Monoclinic CoGeSi from first principles

CoGeSi was modelled from CoAlSi (P21/m) by replacing Al by Ge.

How was it computed?
We optimised the atoms and lattice with plane-wave PBEsol in our DFT code, keeping the symmetry. For comparison we relaxed it with r2SCAN (our DFT code).

Computing times, on virtual CPUs of a shared AMD EPYC server
Method | k-points | One run
PBEsol (our DFT code) | 8×9×8 | 47 s on 1 CPU
r2SCAN (our DFT code) | 8×9×8 | 77 s on 1 CPU
r2SCAN-L (VASP) | 8×9×8 | not given
HSE06 (our DFT code) | 7×7×7 | 50 s on 4 CPUs
HISS (our DFT code) | 7×7×7 | 44 s on 4 CPUs
PBEsol+DMFT (w2dynamics) | 10×8×8 | not given
One run is the wall time to compute the 6-atom cell from scratch, at fixed geometry with those k-points, plus any analysis of its bands, orbitals and charges, which differs between methods. DMFT's k-points and times are for primitive cells, which can have fewer atoms, and one run covers its bands and all the iterations of its loop.

The properties listed below are for a state with no moment on Co. The plasma energy is the unscreened one, from the bands' slopes on the Fermi surface, which was sampled on a fine grid of its own, and not on the k-mesh. It is not the plasmon's energy, which is shifted by transitions between bands. Among metals that have been measured, Drude fits to optical data mostly come within 10% of such values for simple and noble metals. They are up to about 40% lower for transition metals and their compounds, and lower still for strongly correlated ones. The mean over directions is a root mean square. The product ρλ of resistivity and mean free path follows from the Fermi surface alone, which was sampled on a fine grid of its own, and not on the k-mesh. It assumes one mean free path λ for all electrons, and gives neither ρ nor λ by itself. The smaller it is, the less resistivity a thin film's or wire's surfaces add. As a guide to real films it is rough: among metals that have been measured, fits to resistivity against thickness match it for some, and are larger for most, at times tenfold. The mean over directions is a harmonic one.

What does the calculation predict?
Property | PBEsol | r2SCAN
Formation energy (eV/atom) | −0.289 | −0.081
Volume per atom (Å³) | 13.36 | 13.40
Drude plasma energy (mean over directions), in eV | 3.82 | 3.90
Resistivity times mean free path, ρλ (mean over directions), in 10⁻¹⁶ Ω m² | 17.7 | 17.6

It has no band gap in PBEsol. It has none in HSE06 or HISS either. The machine-learned potential SevenNet-0 has no result, as it relaxes the crystal to another structure. Dynamical mean-field theory (PBEsol+DMFT in w2dynamics; U = 7.3 eV and J = 0.88 eV on Co d) describes the paramagnet at 600 K. Such results depend on U and J. The paramagnet is a Fermi liquid. It has a mass enhancement of 1.2 and no large unscreened d moment.

What is known of its stability?
At 0 K, PBEsol finds an imaginary vibration in a supercell of 216 atoms, which may only come from too few k-points, though PBEsol in the program VASP finds no imaginary vibration at the zone centre.

Where are the atoms?
Monoclinic, P21/m (No. 11), with a = 4.621 Å, b = 3.871 Å, c = 4.765 Å, β = 109.9°
Ge 2e (0.825, 1/4, 0.092)
Si 2e (0.386, 1/4, 0.609)
Co 2e (0.118, 3/4, 0.392)